Relaxed structures: In4GaAs2Sb3

Biaxial strain was applied to In4GaAs2Sb3 in the (100) plane. Positive strain is tensile. Indices refer to the conventional cell of the ordered crystal (Cm). The atoms and the rest of the lattice relaxed, so that the only stress is the imposed one.

In4GaAs2Sb3 (Cm), -0.75% biaxial strain in the (100) plane, relaxed in PBEsol (VASP):
{"group": "Cm", "cell": {"a": 14.68, "b": 4.411, "c": 10.774, "beta": 119.15}, "sites": [["As", "2a", 0.0076, 0, 0.7437], ["As", "2a", 0.3999, 0, 0.3539], ["Ga", "2a", 0.192, 0, 0.8014], ["In", "2a", 0.0936, 0.5, 0.4035], ["In", "2a", 0.3077, 0.5, 0.2108], ["In", "2a", 0.4094, 0, 0.6045], ["In", "2a", 0.4959, 0.5, 0.9801], ["Sb", "2a", 0.0986, 0.5, 0.1477], ["Sb", "2a", 0.204, 0, 0.5649], ["Sb", "2a", 0.2911, 0.5, 0.9396]]}

In4GaAs2Sb3 (Cm), +0.75% biaxial strain in the (100) plane, relaxed in PBEsol (VASP):
{"group": "Cm", "cell": {"a": 14.667, "b": 4.478, "c": 10.937, "beta": 120.2}, "sites": [["As", "2a", 0.1007, 0.5, 0.6461], ["As", "2a", 0.4933, 0.5, 0.2563], ["Ga", "2a", 0.3075, 0.5, 0.1986], ["In", "2a", 0.003, 0, 0.0202], ["In", "2a", 0.0903, 0.5, 0.3964], ["In", "2a", 0.1918, 0, 0.7896], ["In", "2a", 0.4056, 0, 0.5964], ["Sb", "2a", 0.209, 0, 0.0599], ["Sb", "2a", 0.2966, 0.5, 0.4345], ["Sb", "2a", 0.4023, 0, 0.852]]}

In4GaAs2Sb3 (Cm), +1.5% biaxial strain in the (100) plane, relaxed in PBEsol (VASP):
{"group": "Cm", "cell": {"a": 14.659, "b": 4.511, "c": 11.018, "beta": 120.73}, "sites": [["As", "2a", 0.1011, 0.5, 0.6461], ["As", "2a", 0.4938, 0.5, 0.2564], ["Ga", "2a", 0.3071, 0.5, 0.1985], ["In", "2a", 0.0024, 0, 0.0202], ["In", "2a", 0.0901, 0.5, 0.3968], ["In", "2a", 0.1915, 0, 0.7897], ["In", "2a", 0.4051, 0, 0.5963], ["Sb", "2a", 0.2091, 0, 0.0597], ["Sb", "2a", 0.2969, 0.5, 0.4343], ["Sb", "2a", 0.4028, 0, 0.852]]}

In4GaAs2Sb3 (Cm), +1.5% biaxial strain in the (100) plane, other dimensions held, relaxed in PBEsol (VASP):
{"group": "Cm", "cell": {"a": 14.727, "b": 4.511, "c": 11.018, "beta": 120.04}, "sites": [["As", "2a", 0.1007, 0.5, 0.6461], ["As", "2a", 0.4934, 0.5, 0.256], ["Ga", "2a", 0.3075, 0.5, 0.1988], ["In", "2a", 0.0027, 0, 0.0196], ["In", "2a", 0.0901, 0.5, 0.3964], ["In", "2a", 0.1918, 0, 0.7897], ["In", "2a", 0.4054, 0, 0.5963], ["Sb", "2a", 0.2091, 0, 0.06], ["Sb", "2a", 0.2969, 0.5, 0.4349], ["Sb", "2a", 0.4024, 0, 0.8521]]}
